Relaxed structures: CsRb

One point defect at a time was put into CsRb: Rb vacancy; Cs-on-Rb antisite; Cs vacancy. The perfect cell has 32 atoms. Its lattice was held, and the atoms relaxed.

CsRb (P4/mmm), relaxed in PBE (VASP):
{"group": "P4/mmm", "cell": {"a": 5.755, "c": 6.181}, "sites": [["Cs", "1d", 0.5, 0.5, 0.5], ["Rb", "1a", 0, 0, 0]]}

A neutral Rb vacancy in CsRb (P4/mmm), 32-atom cell, relaxed in PBE (VASP):
{"group": "I4/mmm", "cell": {"a": 16.278, "c": 24.726}, "sites": [["Cs", "16n", 0, 0.243, 0.1203], ["Cs", "16n", 0, 0.2523, 0.3738], ["Rb", "2b", 0, 0, 0.5], ["Rb", "4c", 0, 0.5, 0], ["Rb", "4d", 0, 0.5, 0.25], ["Rb", "4e", 0, 0, 0.2547], ["Rb", "8f", 0.25, 0.25, 0.25], ["Rb", "8h", 0.2425, 0.2425, 0.5]]}

A neutral Cs-on-Rb antisite in CsRb (P4/mmm), 32-atom cell, relaxed in PBE (VASP):
{"group": "I4/mmm", "cell": {"a": 16.278, "c": 24.726}, "sites": [["Cs", "2a", 0, 0, 0], ["Cs", "16n", 0, 0.2493, 0.3749], ["Cs", "16n", 0, 0.2532, 0.1267], ["Rb", "2b", 0, 0, 0.5], ["Rb", "4c", 0, 0.5, 0], ["Rb", "4d", 0, 0.5, 0.25], ["Rb", "4e", 0, 0, 0.2491], ["Rb", "8f", 0.25, 0.25, 0.25], ["Rb", "8h", 0.2498, 0.2498, 0.5]]}

A neutral Cs vacancy in CsRb (P4/mmm), 32-atom cell, relaxed in PBE (VASP):
{"group": "I4/mmm", "cell": {"a": 16.278, "c": 24.726}, "sites": [["Cs", "2a", 0, 0, 0], ["Cs", "4c", 0, 0.5, 0], ["Cs", "4d", 0, 0.5, 0.25], ["Cs", "4e", 0, 0, 0.242], ["Cs", "8f", 0.25, 0.25, 0.25], ["Cs", "8h", 0.2452, 0.2452, 0], ["Rb", "16n", 0, 0.2352, 0.3815], ["Rb", "16n", 0, 0.2538, 0.1249]]}
